Relaxed structures: Ba2AuN

Films of Ba2AuN with (11-20) faces were cut to different thicknesses. Each has the bulk's composition, and bare surfaces. Indices refer to the conventional cell of the ordered crystal (R-3m). The in-plane lattice was held at the bulk's, and all atoms relaxed.

Ba2AuN (R-3m), relaxed in r2SCAN+D4:
{"group": "R-3m", "cell": {"a": 4.047, "c": 23.594}, "sites": [["Au", "3a", 0, 0, 0], ["Ba", "6c", 0, 0, 0.2297], ["N", "3b", 0, 0, 0.5]]}

The (11-20) surface of Ba2AuN (R-3m), 6.0 Å film, relaxed in HSE06:
12
Lattice="8.3317 0.0179 0 -1.9988 6.7529 0 0 0 16.9918" pbc="T T F"
Au -0.999 3.376 6.047
Ba 2.354 1.504 6.437
Ba 3.979 5.266 6.437
N 4.166 0.009 6.852
Au 0 0 8.496
Ba 5.347 1.778 8.496
N 3.166 3.385 8.496
Ba 0.986 4.993 8.496
N 4.166 0.009 10.139
Ba 2.354 1.504 10.554
Ba 3.979 5.266 10.554
Au -0.999 3.376 10.945

The (11-20) surface of Ba2AuN (R-3m), 6.0 Å film, relaxed in PBEsol:
12
Lattice="8.12 0.0002 0 -1.9621 6.6288 0 0 0 16.9918" pbc="T T F"
Au -0.981 3.314 6.218
Ba 2.215 1.485 6.482
Ba 3.943 5.144 6.482
N 4.06 0 6.873
Au 0 0 8.496
Ba 5.248 1.734 8.496
N 3.079 3.315 8.496
Ba 0.91 4.895 8.496
N 4.06 0 10.118
Ba 2.215 1.485 10.51
Ba 3.943 5.144 10.51
Au -0.981 3.314 10.773

The (11-20) surface of Ba2AuN (R-3m), 6.0 Å film, relaxed in r2SCAN:
12
Lattice="8.2345 -0.011 0 -1.9989 6.7532 0 0 0 16.9918" pbc="T T F"
Au -0.999 3.377 6.144
Ba 2.279 1.496 6.444
Ba 3.957 5.246 6.444
N 4.117 -0.005 6.842
Au 0 0 8.496
Ba 5.311 1.767 8.496
N 3.118 3.371 8.496
Ba 0.925 4.976 8.496
N 4.117 -0.005 10.15
Ba 2.279 1.496 10.548
Ba 3.957 5.246 10.548
Au -0.999 3.377 10.847

The (11-20) surface of Ba2AuN (R-3m), 10.0 Å film, relaxed in HSE06:
20
Lattice="8.3317 0.0179 0 -1.9988 6.7529 0 0 0 20.9836" pbc="T T F"
Au -0.999 3.376 5.985
Ba 2.305 1.555 6.357
Ba 4.028 5.215 6.357
N 4.166 0.009 6.893
N 3.166 3.385 8.125
Au 0 0 8.377
Ba 5.318 1.723 8.371
Ba 1.015 5.048 8.371
N 4.166 0.009 10.492
Ba 2.237 1.672 10.492
Au -0.999 3.376 10.492
Ba 4.096 5.098 10.492
Au 0 0 12.607
Ba 5.318 1.723 12.613
Ba 1.015 5.048 12.613
N 3.166 3.385 12.859
N 4.166 0.009 14.091
Ba 2.305 1.555 14.626
Ba 4.028 5.215 14.626
Au -0.999 3.376 14.999

The (11-20) surface of Ba2AuN (R-3m), 10.0 Å film, relaxed in PBEsol:
20
Lattice="8.12 0.0002 0 -1.9621 6.6288 0 0 0 20.9836" pbc="T T F"
Au -0.981 3.314 6.235
Ba 2.156 1.526 6.472
Ba 4.002 5.103 6.472
N 4.06 0 6.953
N 3.079 3.315 8.227
Ba 5.225 1.672 8.437
Ba 0.933 4.957 8.437
Au 0 0 8.502
N 4.06 0 10.492
Ba 2.123 1.677 10.492
Au -0.981 3.314 10.492
Ba 4.035 4.953 10.492
Au 0 0 12.481
Ba 5.225 1.672 12.547
Ba 0.933 4.957 12.547
N 3.079 3.315 12.757
N 4.06 0 14.031
Ba 2.156 1.526 14.511
Ba 4.002 5.103 14.511
Au -0.981 3.314 14.749

The (11-20) surface of Ba2AuN (R-3m), 10.0 Å film, relaxed in r2SCAN:
20
Lattice="8.2345 -0.011 0 -1.9989 6.7532 0 0 0 20.9836" pbc="T T F"
Au -0.999 3.377 6.109
Ba 2.222 1.547 6.385
Ba 4.014 5.195 6.385
N 4.117 -0.005 6.883
N 3.118 3.371 8.17
Au 0 0 8.421
Ba 5.284 1.698 8.387
Ba 0.952 5.044 8.387
N 4.117 -0.005 10.492
Ba 2.168 1.686 10.492
Au -0.999 3.377 10.492
Ba 4.067 5.057 10.492
Au 0 0 12.562
Ba 5.284 1.698 12.597
Ba 0.952 5.044 12.597
N 3.118 3.371 12.813
N 4.117 -0.005 14.1
Ba 2.222 1.547 14.599
Ba 4.014 5.195 14.599
Au -0.999 3.377 14.875

The (11-20) surface of Ba2AuN (R-3m), 14.0 Å film, relaxed in HSE06:
28
Lattice="8.3317 0.0179 0 -1.9988 6.7529 0 0 0 24.9755" pbc="T T F"
Au -0.999 3.376 5.965
Ba 2.318 1.556 6.315
Ba 4.015 5.215 6.315
N 4.166 0.009 6.92
N 3.166 3.385 8.044
Au 0 0 8.269
Ba 5.328 1.735 8.353
Ba 1.005 5.036 8.353
Ba 2.175 1.746 10.425
Ba 4.158 5.025 10.425
N 4.166 0.009 10.6
Au -0.999 3.376 10.574
Au 0 0 12.488
Ba 5.258 1.57 12.488
N 3.166 3.385 12.488
Ba 1.075 5.2 12.488
N 4.166 0.009 14.375
Au -0.999 3.376 14.402
Ba 2.175 1.746 14.55
Ba 4.158 5.025 14.55
Ba 5.328 1.735 16.622
Ba 1.005 5.036 16.622
Au 0 0 16.706
N 3.166 3.385 16.931
N 4.166 0.009 18.056
Ba 2.318 1.556 18.66
Ba 4.015 5.215 18.66
Au -0.999 3.376 19.011

The (11-20) surface of Ba2AuN (R-3m), 14.0 Å film, relaxed in PBEsol:
28
Lattice="8.12 0.0002 0 -1.9621 6.6288 0 0 0 24.9755" pbc="T T F"
Au -0.981 3.314 6.268
Ba 2.185 1.528 6.455
Ba 3.973 5.101 6.455
N 4.06 0 7.031
N 3.079 3.315 8.186
Au 0 0 8.393
Ba 5.231 1.689 8.479
Ba 0.927 4.94 8.479
Ba 2.05 1.722 10.462
Ba 4.108 4.907 10.462
N 4.06 0 10.615
Au -0.981 3.314 10.682
Au 0 0 12.488
Ba 5.155 1.523 12.488
N 3.079 3.315 12.488
Ba 1.003 5.106 12.488
Au -0.981 3.314 14.294
N 4.06 0 14.361
Ba 2.05 1.722 14.514
Ba 4.108 4.907 14.514
Ba 5.231 1.689 16.497
Ba 0.927 4.94 16.497
Au 0 0 16.582
N 3.079 3.315 16.79
N 4.06 0 17.944
Ba 2.185 1.528 18.52
Ba 3.973 5.101 18.52
Au -0.981 3.314 18.707

The (11-20) surface of Ba2AuN (R-3m), 14.0 Å film, relaxed in r2SCAN:
28
Lattice="8.2345 -0.011 0 -1.9989 6.7532 0 0 0 24.9755" pbc="T T F"
Au -0.999 3.377 6.094
Ba 2.238 1.549 6.338
Ba 3.998 5.193 6.338
N 4.117 -0.005 6.911
N 3.118 3.371 8.089
Au 0 0 8.313
Ba 5.289 1.71 8.376
Ba 0.946 5.032 8.376
Ba 2.101 1.745 10.427
Ba 4.134 4.997 10.427
N 4.117 -0.005 10.585
Au -0.999 3.377 10.579
Au 0 0 12.488
Ba 5.221 1.55 12.488
N 3.118 3.371 12.488
Ba 1.014 5.192 12.488
N 4.117 -0.005 14.39
Au -0.999 3.377 14.397
Ba 2.101 1.745 14.548
Ba 4.134 4.997 14.548
Ba 5.289 1.71 16.599
Ba 0.946 5.032 16.599
Au 0 0 16.662
N 3.118 3.371 16.887
N 4.117 -0.005 18.064
Ba 2.238 1.549 18.637
Ba 3.998 5.193 18.637
Au -0.999 3.377 18.881

The (11-20) surface of Ba2AuN (R-3m), 18.0 Å film, relaxed in HSE06:
36
Lattice="8.3317 0.0179 0 -1.9988 6.7529 0 0 0 28.9673" pbc="T T F"
Au -0.999 3.376 5.924
Ba 2.321 1.552 6.272
Ba 4.012 5.219 6.272
N 4.166 0.009 6.914
N 3.166 3.385 7.971
Au 0 0 8.215
Ba 5.334 1.751 8.317
Ba 0.999 5.02 8.317
Ba 2.183 1.746 10.372
Ba 4.15 5.025 10.372
N 4.166 0.009 10.634
Au -0.999 3.376 10.563
Au 0 0 12.357
N 3.166 3.385 12.371
Ba 5.254 1.566 12.477
Ba 1.079 5.205 12.477
N 4.166 0.009 14.484
Ba 2.095 1.822 14.484
Au -0.999 3.376 14.484
Ba 4.238 4.949 14.484
Ba 5.254 1.566 16.49
Ba 1.079 5.205 16.49
Au 0 0 16.611
N 3.166 3.385 16.596
N 4.166 0.009 18.334
Au -0.999 3.376 18.404
Ba 2.183 1.746 18.595
Ba 4.15 5.025 18.595
Ba 5.334 1.751 20.65
Ba 0.999 5.02 20.65
Au 0 0 20.752
N 3.166 3.385 20.996
N 4.166 0.009 22.053
Ba 2.321 1.552 22.695
Ba 4.012 5.219 22.695
Au -0.999 3.376 23.043

The (11-20) surface of Ba2AuN (R-3m), 18.0 Å film, relaxed in PBEsol:
36
Lattice="8.12 0.0002 0 -1.9621 6.6288 0 0 0 28.9673" pbc="T T F"
Au -0.981 3.314 6.273
Ba 2.188 1.523 6.456
Ba 3.97 5.106 6.456
N 4.06 0 7.073
N 3.079 3.315 8.153
Au 0 0 8.397
Ba 5.238 1.703 8.49
Ba 0.92 4.926 8.49
Ba 2.068 1.721 10.441
Ba 4.09 4.909 10.441
N 4.06 0 10.689
Au -0.981 3.314 10.701
Au 0 0 12.36
N 3.079 3.315 12.424
Ba 5.156 1.529 12.526
Ba 1.002 5.1 12.526
N 4.06 0 14.484
Ba 1.971 1.775 14.484
Au -0.981 3.314 14.484
Ba 4.187 4.854 14.484
Ba 5.156 1.529 16.442
Ba 1.002 5.1 16.442
N 3.079 3.315 16.543
Au 0 0 16.607
N 4.06 0 18.278
Au -0.981 3.314 18.266
Ba 2.068 1.721 18.526
Ba 4.09 4.909 18.526
Ba 5.238 1.703 20.477
Ba 0.92 4.926 20.477
Au 0 0 20.57
N 3.079 3.315 20.814
N 4.06 0 21.894
Ba 2.188 1.523 22.511
Ba 3.97 5.106 22.511
Au -0.981 3.314 22.695

The (11-20) surface of Ba2AuN (R-3m), 18.0 Å film, relaxed in r2SCAN:
36
Lattice="8.2345 -0.011 0 -1.9989 6.7532 0 0 0 28.9673" pbc="T T F"
Au -0.999 3.377 6.056
Ba 2.242 1.547 6.297
Ba 3.994 5.196 6.297
N 4.117 -0.005 6.908
N 3.118 3.371 8.017
Au 0 0 8.26
Ba 5.294 1.723 8.345
Ba 0.941 5.019 8.345
Ba 2.11 1.744 10.371
Ba 4.126 4.998 10.371
N 4.117 -0.005 10.611
Au -0.999 3.377 10.57
Au 0 0 12.361
N 3.118 3.371 12.377
Ba 5.217 1.549 12.478
Ba 1.019 5.193 12.478
N 4.117 -0.005 14.484
Ba 2.025 1.807 14.484
Au -0.999 3.377 14.484
Ba 4.21 4.935 14.484
Ba 5.217 1.549 16.49
Ba 1.019 5.193 16.49
Au 0 0 16.606
N 3.118 3.371 16.59
N 4.117 -0.005 18.356
Au -0.999 3.377 18.398
Ba 2.11 1.744 18.596
Ba 4.126 4.998 18.596
Ba 5.294 1.723 20.622
Ba 0.941 5.019 20.622
Au 0 0 20.707
N 3.118 3.371 20.95
N 4.117 -0.005 22.06
Ba 2.242 1.547 22.671
Ba 3.994 5.196 22.671
Au -0.999 3.377 22.912

The (11-20) surface of Ba2AuN (R-3m), 18.0 Å film, relaxed in r2SCAN+D4:
36
Lattice="8.2046 -0.0085 0 -1.9896 6.7219 0 0 0 28.9673" pbc="T T F"
Au -0.995 3.361 6.101
Ba 2.229 1.542 6.323
Ba 3.986 5.172 6.323
N 4.102 -0.004 6.934
N 3.108 3.357 8.052
Au 0 0 8.297
Ba 5.277 1.715 8.379
Ba 0.938 4.999 8.379
Ba 2.097 1.74 10.386
Ba 4.118 4.973 10.386
N 4.102 -0.004 10.622
Au -0.995 3.361 10.598
Au 0 0 12.37
N 3.108 3.357 12.389
Ba 5.199 1.543 12.489
Ba 1.016 5.17 12.489
N 4.102 -0.004 14.484
Ba 2.012 1.801 14.484
Au -0.995 3.361 14.484
Ba 4.203 4.913 14.484
Ba 5.199 1.543 16.479
Ba 1.016 5.17 16.479
Au 0 0 16.597
N 3.108 3.357 16.578
N 4.102 -0.004 18.345
Au -0.995 3.361 18.369
Ba 2.097 1.74 18.581
Ba 4.118 4.973 18.581
Ba 5.277 1.715 20.588
Ba 0.938 4.999 20.588
Au 0 0 20.671
N 3.108 3.357 20.915
N 4.102 -0.004 22.033
Ba 2.229 1.542 22.644
Ba 3.986 5.172 22.644
Au -0.995 3.361 22.867
